Relaxed structures: SiS2

In SiS2, a fraction x of the S atoms was replaced by Se. Every composition used one cell of 6 atoms with 4 of these sites, and the atoms and the lattice relaxed.

Si2SeS3 (C2), relaxed in r2SCAN (VASP):
{"group": "C2", "cell": {"a": 10.356, "b": 5.587, "c": 5.697, "beta": 121.82}, "sites": [["S", "2b", 0, 0.9051, 0.5], ["S", "4c", 0.2493, 0.3725, 0.7113], ["Se", "2a", 0, 0.3573, 0], ["Si", "4c", 0.1269, 0.1213, 0.3817]]}

Si2SeS3 (C2), relaxed in PBEsol+D3(BJ) (GPAW):
{"group": "C2", "cell": {"a": 10.264, "b": 5.321, "c": 5.393, "beta": 120.46}, "sites": [["S", "2b", 0, 0.8805, 0.5], ["S", "4c", 0.2494, 0.373, 0.7362], ["Se", "2a", 0, 0.3821, 0], ["Si", "4c", 0.127, 0.1206, 0.3821]]}

SiSeS (I212121), relaxed in PBEsol+D3(BJ) (GPAW):
{"group": "I2_12_12_1", "cell": {"a": 5.351, "b": 5.48, "c": 8.986}, "sites": [["S", "4b", 0.25, 0.4836, 0.5], ["Se", "4a", 0.2392, 0, 0.25], ["Si", "4c", 0, 0.25, 0.6207]]}

Si2Se3S (C2), relaxed in PBEsol+D3(BJ) (GPAW):
{"group": "C2", "cell": {"a": 10.543, "b": 5.504, "c": 5.446, "beta": 120.18}, "sites": [["S", "2a", 0, 0.6368, 0], ["Se", "2b", 0, 0.1244, 0.5], ["Se", "4c", 0.2498, 0.1243, 0.2568], ["Si", "4c", 0.1227, 0.8701, 0.8793]]}

SiSe2 (I-42d), relaxed in PBEsol+D3(BJ) (GPAW):
{"group": "I-42d", "cell": {"a": 5.523, "c": 9.261}, "sites": [["Se", "8d", 0.2456, 0.75, 0.625], ["Si", "4a", 0, 0, 0]]}
